Relaxed structures: KNa2PO3S

One point defect at a time was put into KNa2PO3S: S vacancy; K vacancy; Na-on-K antisite. The perfect cell has 32 atoms. Its lattice was held, and the atoms relaxed.

KNa2PO3S (Cm), relaxed in PBEsol:
{"group": "Cm", "cell": {"a": 7.654, "b": 7.961, "c": 5.467, "beta": 127.87}, "sites": [["K", "2a", 0.4917, 0.5, 0.0002], ["Na", "4b", 0.4934, 0.2155, 0.5409], ["O", "2a", 0.116, 0.5, 0.4036], ["O", "4b", 0.2018, 0.3395, 0.0848], ["P", "2a", 0.0988, 0.5, 0.1073], ["S", "2a", 0.2663, 0, 0.709]]}

KNa2PO3S (Cm), relaxed in r2SCAN+rVV10:
{"group": "Cm", "cell": {"a": 7.597, "b": 7.826, "c": 5.465, "beta": 127.73}, "sites": [["K", "2a", 0.4939, 0.5, 0.999], ["Na", "4b", 0.4924, 0.2157, 0.5432], ["O", "2a", 0.114, 0.5, 0.4003], ["O", "4b", 0.2025, 0.3376, 0.0857], ["P", "2a", 0.099, 0.5, 0.1073], ["S", "2a", 0.2665, 0, 0.7073]]}

A neutral S vacancy in KNa2PO3S (Cm), 32-atom cell, relaxed in r2SCAN:
31
Lattice="0 7.9028 0 0.8898 0 8.6623 7.2269 -3.9514 -4.2824" pbc="T T T"
Na 5.62 -1.659 -2.306
Na 5.62 1.659 -2.306
O 4.115 0 -1.827
P 7.272 3.951 -0.412
O 6.41 -2.679 -0.342
P 3.651 0 -0.296
O 6.41 2.679 -0.342
O 2.706 -1.276 -0.169
O 2.706 1.276 -0.169
K 0.172 0 0.023
K 3.814 3.951 -0.005
S 0.645 3.951 1.286
Na 6.163 -2.298 1.971
Na 2.208 1.777 1.992
Na 6.163 2.298 1.971
Na 2.208 6.126 1.992
O 0.953 0 2.635
O 4.731 3.951 2.578
P 7.708 0 3.848
O 6.832 -1.262 3.869
O 6.832 1.262 3.869
P 3.888 3.951 3.865
O 3.033 2.675 3.954
O 3.033 5.227 3.954
K 4.299 0 4.259
K 0.565 3.951 4.38
S 1.217 0 5.609
S 5.105 3.951 5.565
Na 2.91 2.147 6.427
Na 2.91 5.756 6.427
O 1.468 3.951 6.956

A neutral S vacancy in KNa2PO3S (Cm), 32-atom cell, relaxed in PBEsol:
31
Lattice="0 7.9607 0 0.8876 0 8.637 7.2101 -3.9804 -4.2701" pbc="T T T"
Na 5.606 -1.673 -2.3
Na 5.606 1.673 -2.3
O 4.112 0 -1.836
P 7.255 3.98 -0.41
O 6.39 -2.7 -0.334
P 3.649 0 -0.298
O 6.39 2.7 -0.334
O 2.701 -1.284 -0.169
O 2.701 1.284 -0.169
K 0.193 0 0.016
K 3.82 3.98 -0.008
S 0.659 3.98 1.275
Na 6.155 -2.321 1.976
Na 2.197 1.793 1.99
Na 6.155 2.321 1.976
Na 2.197 6.168 1.99
O 0.947 0 2.61
O 4.716 3.98 2.557
P 7.68 0 3.837
O 6.8 -1.27 3.869
O 6.8 1.27 3.869
P 3.878 3.98 3.857
O 3.018 2.697 3.951
O 3.018 5.264 3.951
K 4.296 0 4.26
K 0.573 3.98 4.351
S 1.23 0 5.592
S 5.106 3.98 5.552
Na 2.893 2.17 6.409
Na 2.893 5.79 6.409
O 1.445 3.98 6.911

A neutral S vacancy in KNa2PO3S (Cm), 32-atom cell, relaxed in r2SCAN+rVV10:
31
Lattice="0 7.8259 0 0.8674 0 8.6485 7.163 -3.913 -4.2877" pbc="T T T"
Na 5.583 -1.644 -2.324
Na 5.583 1.644 -2.324
O 4.078 0 -1.835
O 6.338 -2.641 -0.357
O 6.338 2.641 -0.357
P 7.2 3.913 -0.422
P 3.632 0 -0.299
O 2.691 -1.275 -0.163
O 2.691 1.275 -0.163
K 0.161 0 0.021
K 3.763 3.913 -0.022
S 0.649 3.913 1.288
Na 6.079 -2.258 1.943
Na 6.079 2.258 1.943
Na 2.202 1.762 1.99
Na 2.202 6.064 1.99
O 0.948 0 2.632
O 4.66 3.913 2.561
P 7.632 0 3.83
O 6.755 -1.262 3.852
O 6.755 1.262 3.852
P 3.837 3.913 3.861
O 2.984 2.636 3.961
O 2.984 5.19 3.961
K 4.235 0 4.243
K 0.528 3.913 4.377
S 1.193 0 5.611
S 5.064 3.913 5.55
Na 2.885 2.117 6.41
Na 2.885 5.709 6.41
O 1.456 3.913 6.945

A neutral K vacancy in KNa2PO3S (Cm), 32-atom cell, spin-polarized, relaxed in r2SCAN:
31
Lattice="0 7.9028 0 0.8898 0 8.6623 7.2269 -3.9514 -4.2824" pbc="T T T"
Na 5.877 -1.894 -2.403
Na 5.877 1.894 -2.403
O 4.751 0 -1.613
O 2.887 -1.286 -0.469
P 3.718 0 -0.488
O 2.887 1.286 -0.469
O 6.456 -2.684 -0.264
O 6.456 2.684 -0.264
P 7.327 3.951 -0.34
K 7.545 0 -0.063
K 3.984 3.951 0.007
S 0.846 3.951 1.09
S 4.671 0 1.396
Na 2.275 1.641 1.861
Na 2.275 6.262 1.861
Na 6.213 -2.338 2.161
Na 6.213 2.338 2.161
O 4.627 3.951 2.6
O 0.988 0 2.705
P 3.721 3.951 3.836
P 7.588 0 3.879
O 2.875 2.676 3.922
O 2.875 5.227 3.922
O 6.742 -1.259 4.053
O 6.742 1.259 4.053
K 4.284 0 4.505
S 4.868 3.951 5.595
S 1.216 0 5.719
Na 2.629 2.272 6.44
Na 2.629 5.631 6.44
O 1.129 3.951 6.833

A neutral K vacancy in KNa2PO3S (Cm), 32-atom cell, spin-polarized, relaxed in PBEsol:
31
Lattice="0 7.9607 0 0.8876 0 8.637 7.2101 -3.9804 -4.2701" pbc="T T T"
Na 5.849 -1.91 -2.391
Na 5.849 1.91 -2.391
O 4.74 0 -1.624
O 2.878 -1.295 -0.459
P 3.713 0 -0.481
O 2.878 1.295 -0.459
O 6.438 -2.706 -0.26
O 6.438 2.706 -0.26
P 7.313 3.98 -0.34
K 7.529 0 -0.064
K 3.979 3.98 0.004
S 0.854 3.98 1.091
S 4.679 0 1.395
Na 2.268 1.652 1.855
Na 2.268 6.309 1.855
Na 6.198 -2.359 2.157
Na 6.198 2.359 2.157
O 4.617 3.98 2.582
O 0.987 0 2.68
P 3.709 3.98 3.826
P 7.574 0 3.869
O 2.857 2.697 3.912
O 2.857 5.264 3.912
O 6.722 -1.266 4.043
O 6.722 1.266 4.043
K 4.285 0 4.481
S 4.855 3.98 5.585
S 1.228 0 5.701
Na 2.622 2.286 6.423
Na 2.622 5.675 6.423
O 1.132 3.98 6.802

A neutral K vacancy in KNa2PO3S (Cm), 32-atom cell, spin-polarized, relaxed in r2SCAN+rVV10:
31
Lattice="0 7.8259 0 0.8674 0 8.6485 7.163 -3.913 -4.2877" pbc="T T T"
Na 5.848 -1.886 -2.411
Na 5.848 1.886 -2.411
O 4.73 0 -1.612
O 2.859 -1.286 -0.477
P 3.691 0 -0.493
O 2.859 1.286 -0.477
O 6.383 -2.646 -0.266
O 6.383 2.646 -0.266
P 7.252 3.913 -0.344
K 7.456 0 -0.08
K 3.933 3.913 -0.009
S 0.846 3.913 1.089
S 4.626 0 1.4
Na 2.264 1.626 1.852
Na 2.264 6.2 1.852
Na 6.151 -2.312 2.141
Na 6.151 2.312 2.141
O 4.563 3.913 2.577
O 0.966 0 2.697
P 3.674 3.913 3.824
P 7.499 0 3.862
O 2.828 2.637 3.921
O 2.828 5.189 3.921
O 6.655 -1.259 4.041
O 6.655 1.259 4.041
K 4.222 0 4.498
S 4.831 3.913 5.573
S 1.205 0 5.718
Na 2.6 2.255 6.417
Na 2.6 5.571 6.417
O 1.095 3.913 6.817

A neutral Na-on-K antisite in KNa2PO3S (Cm), 32-atom cell, relaxed in r2SCAN:
32
Lattice="0 7.9028 0 0.8898 0 8.6623 7.2269 -3.9514 -4.2824" pbc="T T T"
Na 5.744 -1.716 -2.336
Na 5.744 1.716 -2.336
O 4.267 0 -1.695
P 3.396 0 -0.432
P 7.246 3.951 -0.435
O 6.395 -2.679 -0.328
O 2.509 -1.257 -0.341
O 2.509 1.257 -0.341
O 6.395 2.679 -0.328
Na 0.381 0 -0.003
K 3.86 3.951 0
S 4.591 0 1.289
S 0.789 3.951 1.296
Na 2.318 1.713 2.025
Na 2.318 6.19 2.025
Na 6.168 -2.282 2.055
Na 6.168 2.282 2.055
O 0.863 0 2.557
O 4.693 3.951 2.584
P 7.757 0 3.917
P 3.871 3.951 3.88
O 6.894 -1.269 3.988
O 6.894 1.269 3.988
O 3.014 2.681 3.996
O 3.014 5.222 3.996
K 4.366 0 4.361
K 0.482 3.951 4.371
S 1.232 0 5.585
S 5.126 3.951 5.561
Na 2.786 2.238 6.316
Na 2.786 5.665 6.316
O 1.432 3.951 6.959

A neutral Na-on-K antisite in KNa2PO3S (Cm), 32-atom cell, relaxed in PBEsol:
32
Lattice="0 7.9607 0 0.8876 0 8.637 7.2101 -3.9804 -4.2701" pbc="T T T"
Na 5.725 -1.728 -2.325
Na 5.725 1.728 -2.325
O 4.258 0 -1.707
P 3.392 0 -0.431
P 7.234 3.98 -0.433
O 6.378 -2.7 -0.324
O 2.502 -1.265 -0.334
O 2.502 1.265 -0.334
O 6.378 2.7 -0.324
Na 0.38 0 0.011
K 3.868 3.98 -0.004
S 4.599 0 1.284
S 0.801 3.98 1.285
Na 2.312 1.728 2.022
Na 2.312 6.233 2.022
Na 6.154 -2.3 2.054
Na 6.154 2.3 2.054
O 0.868 0 2.537
O 4.681 3.98 2.563
P 7.729 0 3.904
P 3.863 3.98 3.871
O 6.863 -1.276 3.983
O 6.863 1.276 3.983
O 3.001 2.702 3.99
O 3.001 5.258 3.99
K 4.36 0 4.341
K 0.49 3.98 4.345
S 5.127 3.98 5.547
S 1.242 0 5.57
Na 2.77 2.255 6.305
Na 2.77 5.706 6.305
O 1.412 3.98 6.916

A neutral Na-on-K antisite in KNa2PO3S (Cm), 32-atom cell, relaxed in r2SCAN+rVV10:
32
Lattice="0 7.8259 0 0.8674 0 8.6485 7.163 -3.913 -4.2877" pbc="T T T"
Na 5.703 -1.694 -2.341
Na 5.703 1.694 -2.341
O 4.216 0 -1.704
P 3.354 0 -0.435
P 7.169 3.913 -0.444
O 6.319 -2.64 -0.333
O 2.47 -1.257 -0.338
O 2.47 1.257 -0.338
O 6.319 2.64 -0.333
Na 0.324 0 -0.005
K 3.8 3.913 -0.016
S 4.553 0 1.283
S 0.787 3.913 1.311
Na 6.109 -2.257 2.034
Na 2.3 1.695 2.014
Na 6.109 2.257 2.034
Na 2.3 6.131 2.014
O 0.845 0 2.551
O 4.635 3.913 2.559
P 7.688 0 3.903
P 3.829 3.913 3.865
O 6.825 -1.27 3.97
O 6.825 1.27 3.97
O 2.974 2.642 3.99
O 2.974 5.184 3.99
K 4.311 0 4.342
K 0.468 3.913 4.374
S 5.095 3.913 5.537
S 1.215 0 5.582
Na 2.77 2.208 6.297
Na 2.77 5.618 6.297
O 1.433 3.913 6.955
